Monoclinic Ca3Tl3Se2SCl3 from first principles

Ca3Tl3Se2SCl3 was derived from CaTlSeBr (R3m) by replacing Br by Cl, then replacing 33.3% of the Se by S in an ordered pattern.

Method
The geometry is from r2SCAN+rVV10 (our DFT code, 500 eV cutoff) under symmetry constraints. Single-point runs followed with the hybrid HSE06 (VASP). Values from rVV10 (our DFT code) follow a separate relaxation.

Computing times, on virtual CPUs of a shared AMD EPYC server
Method | k-points | One run
r2SCAN+rVV10 (our DFT code) | 5×5×4 | 99 s on 2 CPUs
rVV10 (our DFT code) | 5×5×4 | 1.7 min on 1 CPU
GLLB-SC (GPAW) | 5×5×4 | not given
SCAN+rVV10 (VASP) | 5×5×4 | not given
HSE06 (VASP) | 3×3×2 | not given
DSH (VASP) | 3×3×2 | not given
One run is the wall time to compute the 12-atom cell from scratch, at fixed geometry with those k-points, plus any analysis of its bands, orbitals and charges, which differs between methods. One run of DSH (VASP) leaves out the run for its permittivity.

Spin-orbit coupling is left out of the properties listed below, though the crystal holds Tl. The formation energy's elemental references include the S8 molecule.

Structure
The crystal is monoclinic (Cm). Its primitive cell in extended XYZ format, in Å:
12
Lattice="-6.1697 3.5608 -0.0003 6.1709 3.5628 0.0006 -2.0576 -1.1879 -7.8243" pbc="T T T"
Ca -2.061 3.529 -4.425
Ca -0.031 0.012 -4.425
Ca 2.092 3.582 -4.426
S -2.056 1.187 -5.903
Se -0.001 4.75 -6.071
Se -4.113 4.747 -6.071
Cl -2.057 5.913 -2.917
Cl 0.022 2.387 -2.961
Cl -4.134 2.384 -2.917
Tl -0.001 0.126 -0.073
Tl 1.95 3.5 -0.071
Tl -1.947 3.498 -0.073

Stability
At 0 K, r2SCAN+rVV10 finds no imaginary vibration at the zone centre.

Properties
Property | Method and value
Band gap (eV) | r2SCAN+rVV10 gives 2.79, HSE06 gives 3.22, rVV10 gives 2.34
Formation energy (eV/atom) | r2SCAN+rVV10 gives −1.805, rVV10 gives −1.669
Volume per atom (Å³) | r2SCAN+rVV10 gives 28.66, rVV10 gives 29.23
Bulk modulus (GPa) | rVV10 gives 27

In r2SCAN+rVV10 the gap is indirect. GLLB-SC in the program GPAW disagrees on the band gap, giving 4.29 eV.